Computed properties of LaYPt4Si4 (Cmmm)

The starting structure is that of LaPt2Si2 (I4/mmm), with 1/2 of the La replaced by Y in one ordered arrangement.

Method
Structure relaxed by r2SCAN in the program VASP. Relaxed separately: the machine-learned potential PET-OMAD-S.

Computing times, on virtual CPUs of a shared server
Method | k-points | One run
r2SCAN (VASP) | 7×7×6 | not given
r2SCAN (GPAW) | 7×7×6 | 4.1 min on 8 CPUs
SCAN (VASP) | 7×7×6 | not given
PET-OMAD-S | n/a | under 1 s on 1 CPU
One run is the wall time to compute the 10-atom cell from scratch, at fixed geometry with those k-points, plus any analysis of its bands, orbitals and charges, which differs between methods.

The density of states is a broadened average over interpolated bands, and can be 20% or more from the value at the Fermi level itself. The k-mesh alone can make changes of about 3% in the density of states, so its trend here is hardly resolved.

Structure
data_LaYPt4Si4
_symmetry_space_group_name_H-M 'Cmmm'
_symmetry_Int_Tables_number 65
_cell_length_a 6.053
_cell_length_b 9.943
_cell_length_c 6.043
_cell_angle_alpha 90
_cell_angle_beta 90
_cell_angle_gamma 90
loop_
_atom_site_label
_atom_site_fract_x
_atom_site_fract_y
_atom_site_fract_z
Si1 0.25 0.25 0.2535
Y1 0 0.5 0.5
La1 0 0 0
Pt1 0 0.3622 0
Pt2 0 0.1365 0.5

Stability
At 0 K, PET-OMAD-S finds no imaginary vibration in a supercell of 80 atoms.

Properties
Formation energy (eV/atom): r2SCAN gives −1.107, PET-OMAD-S gives −1.068
Volume per atom (Å³): r2SCAN gives 18.19, PET-OMAD-S gives 17.89
Bulk modulus (GPa): PET-OMAD-S gives 143
Density of states at E_F (states/eV per atom): r2SCAN gives 0.34

It has no band gap in r2SCAN.